Computed properties of PbGe11 (P3m1)

PbGe11 was derived from SnGe11 (P3m1; itself made from Ge by substitution) by replacing Sn by Pb.

How was it computed?
GPAW relaxed the cell in PBE, with GPAW's PBE PAW data sets, plane waves to 550 eV, Gaussian smearing of 0.1 eV. A copy was also relaxed with the machine-learned potential PET-OMAD-S and PBEsol (VASP).

Computing times, on virtual CPUs of a shared server
Method | k-points | One run
PBE (GPAW) | 8×8×2 | 2.8 min on 2 CPUs
PBEsol (VASP) | 8×8×2 | not given
PET-OMAD-S | n/a | under 1 s on 1 CPU
One run is the wall time to compute the 12-atom cell from scratch, at fixed geometry with those k-points, plus any analysis of its bands, orbitals and charges, which differs between methods.

The density of states is a broadened average over interpolated bands, and can be 20% or more from the value at the Fermi level itself.

Where are the atoms?
The crystal is trigonal (P3m1). Its primitive cell in POSCAR format:
PbGe11
1.0
4.1258 0 0
-2.0629 3.573 0
0 0 20.6112
Ge Pb
11 1
Direct
0 0 0.008
0.6667 0.3333 0.2019
0.6667 0.3333 0.3228
0 0 0.3624
0.6667 0.3333 0.5237
0 0 0.4842
0.6667 0.3333 0.646
0 0 0.6854
0.6667 0.3333 0.8468
0 0 0.8075
0.6667 0.3333 0.9689
0 0 0.1424

What does the calculation predict?
Property | Method and value
Formation energy (eV/atom) | PBE gives 0.087, PET-OMAD-S gives 0.080, PBEsol gives 0.096
Volume per atom (Å³) | PBE gives 25.32, PET-OMAD-S gives 24.18, PBEsol gives 24.46
Bulk modulus (GPa) | PET-OMAD-S gives 57
Density of states within 0.4 eV of E_F (states/eV per atom) | PBE gives 0.13, PBEsol gives 0.13

It has no band gap in PBE, and the states at the Fermi level are mainly Ge p and Ge s.

What is known of its stability?
At 0 K, PET-OMAD-S finds a vibration that is very soft or unstable. In PBE it is unstable against its elements.